Relaxed structures: Ta2N

One point defect at a time was put into Ta2N: N vacancy (site 1 of 2); H interstitial. The perfect cell has 27 atoms. Its lattice was held, and the atoms relaxed.

A neutral N vacancy (site 1 of 2) in Ta2N (P-31m), 27-atom cell, relaxed in PBEsol (VASP):
{"group": "R32", "cell": {"a": 9.122, "c": 14.75}, "sites": [["N", "6c", 0, 0, 0.1659], ["N", "9d", 0, 0.3339, 0], ["N", "9e", 0, 0.6652, 0.5], ["Ta", "18f", 0.1096, 0.2224, 0.7501], ["Ta", "18f", 0.1097, 0.5559, 0.7486], ["Ta", "18f", 0.11, 0.8878, 0.4161]]}

A neutral H interstitial in Ta2N (P-31m), 27-atom cell, relaxed in PBEsol (VASP):
{"group": "R-3m", "cell": {"a": 9.122, "c": 14.75}, "sites": [["H", "3b", 0, 0, 0.5], ["N", "3a", 0, 0, 0], ["N", "6c", 0, 0, 0.3319], ["N", "18g", 0, 0.3334, 0.5], ["Ta", "18h", 0.1108, 0.2217, 0.0821], ["Ta", "18h", 0.1109, 0.2218, 0.4156], ["Ta", "18h", 0.1111, 0.2221, 0.7492]]}
